Relaxed structures: Ge2As2Te5

Biaxial strain was applied to Ge2As2Te5 in the (0001) plane. Positive strain is tensile. Indices refer to the conventional cell of the ordered crystal (P-3m1). The atoms and the rest of the lattice relaxed, so that the only stress is the imposed one.

Ge2As2Te5 (P-3m1), +2.4% biaxial strain in the (0001) plane, relaxed in rev-vdW-DF2 (VASP):
{"group": "P-3m1", "cell": {"a": 4.25, "c": 16.244}, "sites": [["As", "2c", 0, 0, 0.1757], ["Ge", "2d", "1/3", "2/3", 0.3925], ["Te", "1b", 0, 0, 0.5], ["Te", "2d", "1/3", "2/3", 0.0822], ["Te", "2d", "1/3", "2/3", 0.7124]]}

Ge2As2Te5 (P-3m1), +2.4% biaxial strain in the (0001) plane, other dimensions held, relaxed in rev-vdW-DF2 (VASP):
{"group": "P-3m1", "cell": {"a": 4.25, "c": 16.692}, "sites": [["As", "2c", 0, 0, 0.1801], ["Ge", "2d", "1/3", "2/3", 0.394], ["Te", "1b", 0, 0, 0.5], ["Te", "2d", "1/3", "2/3", 0.0888], ["Te", "2d", "1/3", "2/3", 0.7094]]}
